Relaxed structures: LiGaTe2

In LiGaTe2, one Ga atom in 7 was replaced by Ti or Sn. All runs used one cell of 28 atoms, in which the atoms and the lattice relaxed.

Ti substituting for Ga in LiGaTe2 (R3m), 1 in 7, spin-polarized, relaxed in PBEsol (GPAW):
{"group": "R3", "cell": {"a": 11.502, "c": 21.418}, "sites": [["Ga", "9b", 0.0475, 0.2374, 0.679], ["Ga", "9b", 0.144, 0.7131, 0.0123], ["Li", "3a", 0, 0, 0.4938], ["Li", "9b", 0.0442, 0.223, 0.1612], ["Li", "9b", 0.1464, 0.723, 0.49], ["Te", "3a", 0, 0, 0.099], ["Te", "3a", 0, 0, 0.6269], ["Te", "9b", 0.0463, 0.2366, 0.2928], ["Te", "9b", 0.0564, 0.2457, 0.7965], ["Te", "9b", 0.1321, 0.7165, 0.6212], ["Te", "9b", 0.1451, 0.7214, 0.1294], ["Ti", "3a", 0, 0, 0.9834]]}

Sn substituting for Ga in LiGaTe2 (R3m), 1 in 7, relaxed in PBEsol (GPAW):
{"group": "R3", "cell": {"a": 11.647, "c": 21.249}, "sites": [["Ga", "9b", 0.0401, 0.8088, 0.6577], ["Ga", "9b", 0.1435, 0.4338, 0.9897], ["Li", "3a", 0, 0, 0.5089], ["Li", "9b", 0.0486, 0.8104, 0.1778], ["Li", "9b", 0.1415, 0.4242, 0.5098], ["Sn", "3a", 0, 0, 0.9931], ["Te", "3a", 0, 0, 0.3762], ["Te", "3a", 0, 0, 0.8648], ["Te", "9b", 0.0452, 0.8091, 0.5396], ["Te", "9b", 0.0535, 0.7923, 0.0457], ["Te", "9b", 0.1391, 0.4301, 0.3772], ["Te", "9b", 0.1429, 0.4276, 0.8716]]}
